Relaxed structures: CdHgS2

In CdHgS2, every Cd atom was replaced by Mg or Pb. Each began in the structure of CdHgS2, and the atoms and the lattice relaxed within its symmetry.

CdHgS2 (P3m1), relaxed in LDA (GPAW):
{"group": "P3m1", "cell": {"a": 4.095, "c": 13.344}, "sites": [["Cd", "1a", 0, 0, 0.748], ["Cd", "1c", "2/3", "1/3", 0.5013], ["Hg", "1a", 0, 0, 0.2524], ["Hg", "1c", "2/3", "1/3", 0.999], ["S", "1a", 0, 0, 0.4416], ["S", "1a", 0, 0, 0.9352], ["S", "1c", "2/3", "1/3", 0.1881], ["S", "1c", "2/3", "1/3", 0.6884]]}

CdHgS2 (P3m1), relaxed in HSE12 (our DFT code):
{"group": "P3m1", "cell": {"a": 4.173, "c": 13.576}, "sites": [["Cd", "1a", 0, 0, 0.7488], ["Cd", "1c", "2/3", "1/3", 0.5004], ["Hg", "1a", 0, 0, 0.2512], ["Hg", "1c", "2/3", "1/3", 0.9996], ["S", "1a", 0, 0, 0.4401], ["S", "1a", 0, 0, 0.937], ["S", "1c", "2/3", "1/3", 0.1885], ["S", "1c", "2/3", "1/3", 0.6884]]}

MgHgS2 (P3m1), relaxed in r2SCAN (our DFT code):
{"group": "P3m1", "cell": {"a": 4.111, "c": 13.312}, "sites": [["Hg", "1a", 0, 0, 0.2579], ["Hg", "1c", "2/3", "1/3", 0.996], ["Mg", "1a", 0, 0, 0.7419], ["Mg", "1c", "2/3", "1/3", 0.5037], ["S", "1a", 0, 0, 0.4511], ["S", "1a", 0, 0, 0.9269], ["S", "1c", "2/3", "1/3", 0.1884], ["S", "1c", "2/3", "1/3", 0.688]]}

MgHgS2 (P3m1), relaxed in PBEsol (our DFT code):
{"group": "P3m1", "cell": {"a": 4.097, "c": 13.181}, "sites": [["Hg", "1a", 0, 0, 0.2567], ["Hg", "1c", "2/3", "1/3", 0.9957], ["Mg", "1a", 0, 0, 0.7422], ["Mg", "1c", "2/3", "1/3", 0.5027], ["S", "1a", 0, 0, 0.4502], ["S", "1a", 0, 0, 0.9291], ["S", "1c", "2/3", "1/3", 0.1889], ["S", "1c", "2/3", "1/3", 0.6885]]}

MgHgS2 (P3m1), relaxed in HSE12 (our DFT code):
{"group": "P3m1", "cell": {"a": 4.107, "c": 13.26}, "sites": [["Hg", "1a", 0, 0, 0.2573], ["Hg", "1c", "2/3", "1/3", 0.9957], ["Mg", "1a", 0, 0, 0.7422], ["Mg", "1c", "2/3", "1/3", 0.5035], ["S", "1a", 0, 0, 0.4504], ["S", "1a", 0, 0, 0.9279], ["S", "1c", "2/3", "1/3", 0.1887], ["S", "1c", "2/3", "1/3", 0.6883]]}

PbHgS2 (P3m1), unstable to distortion according to a learned potential, relaxed in r2SCAN (our DFT code):
{"group": "P3m1", "cell": {"a": 4.219, "c": 15.715}, "sites": [["Hg", "1a", 0, 0, 0.2317], ["Hg", "1c", "2/3", "1/3", 0.0176], ["Pb", "1a", 0, 0, 0.7705], ["Pb", "1c", "2/3", "1/3", 0.4868], ["S", "1a", 0, 0, 0.4034], ["S", "1a", 0, 0, 0.9711], ["S", "1c", "2/3", "1/3", 0.1881], ["S", "1c", "2/3", "1/3", 0.6848]]}

PbHgS2 (P3m1), unstable to distortion according to a learned potential, relaxed in PBEsol (our DFT code):
{"group": "P3m1", "cell": {"a": 4.193, "c": 15.415}, "sites": [["Hg", "1a", 0, 0, 0.2335], ["Hg", "1c", "2/3", "1/3", 0.017], ["Pb", "1a", 0, 0, 0.7709], ["Pb", "1c", "2/3", "1/3", 0.4888], ["S", "1a", 0, 0, 0.4041], ["S", "1a", 0, 0, 0.9691], ["S", "1c", "2/3", "1/3", 0.1872], ["S", "1c", "2/3", "1/3", 0.6835]]}

PbHgS2 (P3m1), unstable to distortion according to a learned potential, relaxed in LDA (GPAW):
{"group": "P3m1", "cell": {"a": 4.144, "c": 15.248}, "sites": [["Hg", "1a", 0, 0, 0.2347], ["Hg", "1c", "2/3", "1/3", 0.0169], ["Pb", "1a", 0, 0, 0.7712], ["Pb", "1c", "2/3", "1/3", 0.4899], ["S", "1a", 0, 0, 0.4044], ["S", "1a", 0, 0, 0.9676], ["S", "1c", "2/3", "1/3", 0.1865], ["S", "1c", "2/3", "1/3", 0.6829]]}

PbHgS2 (P3m1), unstable to distortion according to a learned potential, relaxed in HSE12 (our DFT code):
{"group": "P3m1", "cell": {"a": 4.213, "c": 15.75}, "sites": [["Hg", "1a", 0, 0, 0.231], ["Hg", "1c", "2/3", "1/3", 0.0179], ["Pb", "1a", 0, 0, 0.7698], ["Pb", "1c", "2/3", "1/3", 0.4852], ["S", "1a", 0, 0, 0.4032], ["S", "1a", 0, 0, 0.9727], ["S", "1c", "2/3", "1/3", 0.1888], ["S", "1c", "2/3", "1/3", 0.6854]]}

PbHgS2 (P3m1), held on the lattice of CdHgS2, relaxed in r2SCAN (our DFT code):
{"group": "P3m1", "cell": {"a": 4.18, "c": 13.599}, "sites": [["Hg", "1a", 0, 0, 0.2233], ["Hg", "1c", "2/3", "1/3", 0.0033], ["Pb", "1a", 0, 0, 0.7746], ["Pb", "1c", "2/3", "1/3", 0.488], ["S", "1a", 0, 0, 0.407], ["S", "1a", 0, 0, 0.9801], ["S", "1c", "2/3", "1/3", 0.19], ["S", "1c", "2/3", "1/3", 0.6878]]}

PbHgS2 (P3m1), held on the lattice of CdHgS2, relaxed in PBEsol (our DFT code):
{"group": "P3m1", "cell": {"a": 4.142, "c": 13.479}, "sites": [["Hg", "1a", 0, 0, 0.2234], ["Hg", "1c", "2/3", "1/3", 0.0004], ["Pb", "1a", 0, 0, 0.7765], ["Pb", "1c", "2/3", "1/3", 0.4889], ["S", "1a", 0, 0, 0.4068], ["S", "1a", 0, 0, 0.9822], ["S", "1c", "2/3", "1/3", 0.1881], ["S", "1c", "2/3", "1/3", 0.6877]]}

PbHgS2 (P3m1), held on the lattice of CdHgS2, relaxed in HSE12 (our DFT code):
{"group": "P3m1", "cell": {"a": 4.173, "c": 13.576}, "sites": [["Hg", "1a", 0, 0, 0.2243], ["Hg", "1c", "2/3", "1/3", 0.0056], ["Pb", "1a", 0, 0, 0.773], ["Pb", "1c", "2/3", "1/3", 0.4872], ["S", "1a", 0, 0, 0.4075], ["S", "1a", 0, 0, 0.9781], ["S", "1c", "2/3", "1/3", 0.1908], ["S", "1c", "2/3", "1/3", 0.6874]]}
